Relaxed structures: Ge3Sc2Se3Te3

A uniaxial stress strained Ge3Sc2Se3Te3 along [001]. Positive strain is tensile. Indices refer to the conventional cell of the ordered crystal (C2/m). The atoms and the rest of the lattice relaxed, so that the only stress is the imposed one.

Ge3Sc2Se3Te3 (C2/m), -0.8% uniaxial strain along [001], relaxed in PBE:
{"group": "C2/m", "cell": {"a": 12.822, "b": 5.788, "c": 8.078, "beta": 106.23}, "sites": [["Ge", "2c", 0, 0, 0.5], ["Ge", "4i", 0.1745, 0.5, 0.3368], ["Sc", "4i", 0.1591, 0.5, 0.8145], ["Se", "2d", 0, 0.5, 0.5], ["Se", "4i", 0.1788, 0, 0.3421], ["Te", "2b", 0, 0.5, 0], ["Te", "4i", 0.1639, 0, 0.8464]]}

Ge3Sc2Se3Te3 (C2/m), +0.8% uniaxial strain along [001], relaxed in PBE:
{"group": "C2/m", "cell": {"a": 12.744, "b": 5.782, "c": 8.208, "beta": 106.59}, "sites": [["Ge", "2c", 0, 0, 0.5], ["Ge", "4i", 0.174, 0.5, 0.337], ["Sc", "4i", 0.159, 0.5, 0.8145], ["Se", "2d", 0, 0.5, 0.5], ["Se", "4i", 0.1796, 0, 0.3431], ["Te", "2b", 0, 0.5, 0], ["Te", "4i", 0.1642, 0, 0.8448]]}

Ge3Sc2Se3Te3 (C2/m), +1.6% uniaxial strain along [001], relaxed in PBE:
{"group": "C2/m", "cell": {"a": 12.707, "b": 5.778, "c": 8.273, "beta": 106.77}, "sites": [["Ge", "2c", 0, 0, 0.5], ["Ge", "4i", 0.1737, 0.5, 0.3371], ["Sc", "4i", 0.1589, 0.5, 0.8145], ["Se", "2d", 0, 0.5, 0.5], ["Se", "4i", 0.18, 0, 0.3437], ["Te", "2b", 0, 0.5, 0], ["Te", "4i", 0.1644, 0, 0.844]]}

Ge3Sc2Se3Te3 (C2/m), +1.6% uniaxial strain along [001], other dimensions held, relaxed in PBE:
{"group": "C2/m", "cell": {"a": 12.799, "b": 5.785, "c": 8.273, "beta": 106.66}, "sites": [["Ge", "2c", 0, 0, 0.5], ["Ge", "4i", 0.1738, 0.5, 0.3376], ["Sc", "4i", 0.1583, 0.5, 0.8143], ["Se", "2d", 0, 0.5, 0.5], ["Se", "4i", 0.1809, 0, 0.344], ["Te", "2b", 0, 0.5, 0], ["Te", "4i", 0.1653, 0, 0.8435]]}
